Relaxed structures: Cu3SbSe4

In Cu3SbSe4, one Sb atom in 4 was replaced by Ca or Rh. All runs used one cell of 32 atoms, in which the atoms and the lattice relaxed.

Ca substituting for Sb in Cu3SbSe4 (I-42m), 1 in 4, relaxed in r2SCAN:
{"group": "I-4m2", "cell": {"a": 8.004, "c": 22.764}, "sites": [["Ca", "2b", 0, 0, 0.5], ["Cu", "4e", 0, 0, 0.2564], ["Cu", "4f", 0, 0.5, 0.0025], ["Cu", "16j", 0.2433, 0.2495, 0.1257], ["Sb", "2a", 0, 0, 0], ["Sb", "2c", 0, 0.5, 0.25], ["Sb", "2d", 0, 0.5, 0.75], ["Se", "8i", 0, 0.2241, 0.1876], ["Se", "8i", 0, 0.2388, 0.6798], ["Se", "8i", 0, 0.2657, 0.9336], ["Se", "8i", 0, 0.2796, 0.4274]]}

Ca substituting for Sb in Cu3SbSe4 (I-42m), 1 in 4, relaxed in PBEsol:
{"group": "I-4m2", "cell": {"a": 7.947, "c": 22.531}, "sites": [["Ca", "2b", 0, 0, 0.5], ["Cu", "4e", 0, 0, 0.2564], ["Cu", "4f", 0, 0.5, 0.0017], ["Cu", "16j", 0.2433, 0.2486, 0.1257], ["Sb", "2a", 0, 0, 0], ["Sb", "2c", 0, 0.5, 0.25], ["Sb", "2d", 0, 0.5, 0.75], ["Se", "8i", 0, 0.2205, 0.1865], ["Se", "8i", 0, 0.2353, 0.679], ["Se", "8i", 0, 0.2692, 0.9328], ["Se", "8i", 0, 0.2817, 0.4272]]}

Ca substituting for Sb in Cu3SbSe4 (I-42m), 1 in 4, relaxed in HSE06:
{"group": "I-4m2", "cell": {"a": 8.001, "c": 23.077}, "sites": [["Ca", "2b", 0, 0, 0.5], ["Cu", "4e", 0, 0, 0.2583], ["Cu", "4f", 0, 0.5, 0.0028], ["Cu", "16j", 0.2408, 0.2512, 0.1266], ["Sb", "2a", 0, 0, 0], ["Sb", "2c", 0, 0.5, 0.25], ["Sb", "2d", 0, 0.5, 0.75], ["Se", "8i", 0, 0.2301, 0.1906], ["Se", "8i", 0, 0.2476, 0.6805], ["Se", "8i", 0, 0.2573, 0.9349], ["Se", "8i", 0, 0.2816, 0.4269]]}

Rh substituting for Sb in Cu3SbSe4 (I-42m), 1 in 4, relaxed in r2SCAN:
{"group": "I-4m2", "cell": {"a": 7.934, "c": 22.407}, "sites": [["Cu", "4e", 0, 0, 0.2482], ["Cu", "4f", 0, 0.5, 0.0045], ["Cu", "16j", 0.2442, 0.2493, 0.3776], ["Rh", "2b", 0, 0, 0.5], ["Sb", "2a", 0, 0, 0], ["Sb", "2c", 0, 0.5, 0.25], ["Sb", "2d", 0, 0.5, 0.75], ["Se", "8i", 0, 0.2324, 0.6834], ["Se", "8i", 0, 0.2364, 0.1806], ["Se", "8i", 0, 0.2459, 0.4387], ["Se", "8i", 0, 0.2685, 0.9343]]}

Rh substituting for Sb in Cu3SbSe4 (I-42m), 1 in 4, relaxed in PBEsol:
{"group": "I-4m2", "cell": {"a": 7.87, "c": 22.254}, "sites": [["Cu", "4e", 0, 0, 0.2472], ["Cu", "4f", 0, 0.5, 0.0052], ["Cu", "16j", 0.2456, 0.2481, 0.3775], ["Rh", "2b", 0, 0, 0.5], ["Sb", "2a", 0, 0, 0], ["Sb", "2c", 0, 0.5, 0.25], ["Sb", "2d", 0, 0.5, 0.75], ["Se", "8i", 0, 0.2278, 0.6832], ["Se", "8i", 0, 0.2333, 0.1792], ["Se", "8i", 0, 0.2456, 0.4384], ["Se", "8i", 0, 0.2737, 0.934]]}

Rh substituting for Sb in Cu3SbSe4 (I-42m), 1 in 4, relaxed in HSE06:
{"group": "I-4m2", "cell": {"a": 7.993, "c": 22.41}, "sites": [["Cu", "4e", 0, 0, 0.249], ["Cu", "4f", 0, 0.5, 0.0036], ["Cu", "16j", 0.2435, 0.2501, 0.3773], ["Rh", "2b", 0, 0, 0.5], ["Sb", "2a", 0, 0, 0], ["Sb", "2c", 0, 0.5, 0.25], ["Sb", "2d", 0, 0.5, 0.75], ["Se", "8i", 0, 0.2407, 0.6843], ["Se", "8i", 0, 0.241, 0.4394], ["Se", "8i", 0, 0.2441, 0.1826], ["Se", "8i", 0, 0.2592, 0.935]]}
